Relaxed structures: Mg2TeSe

In Mg2TeSe, one Te atom in 8 was replaced by Br or I. All runs used one cell of 32 atoms, in which the atoms and the lattice relaxed.

Br substituting for Te in Mg2TeSe (P-4m2), 1 in 8, spin-polarized, relaxed in PBE (Quantum ESPRESSO):
{"group": "I-42m", "cell": {"a": 12.461, "c": 12.54}, "sites": [["Br", "2a", 0, 0, 0], ["Mg", "8i", 0.1225, 0.1225, 0.8553], ["Mg", "8i", 0.1267, 0.1267, 0.3656], ["Mg", "16j", 0.1251, 0.3748, 0.1357], ["Se", "16j", 0.0017, 0.2505, 0.2513], ["Te", "2b", 0, 0, 0.5], ["Te", "4c", 0, 0.5, 0], ["Te", "8i", 0.2445, 0.2445, 0.9984]]}

I substituting for Te in Mg2TeSe (P-4m2), 1 in 8, relaxed in PBE (Quantum ESPRESSO):
{"group": "I-42m", "cell": {"a": 12.542, "c": 12.539}, "sites": [["I", "2a", 0, 0, 0], ["Mg", "8i", 0.1256, 0.1256, 0.3658], ["Mg", "8i", 0.1329, 0.1329, 0.8526], ["Mg", "16j", 0.1239, 0.3757, 0.6363], ["Se", "16j", 0.0017, 0.2502, 0.2511], ["Te", "2b", 0, 0, 0.5], ["Te", "4c", 0, 0.5, 0], ["Te", "8i", 0.2485, 0.2485, 0.0015]]}
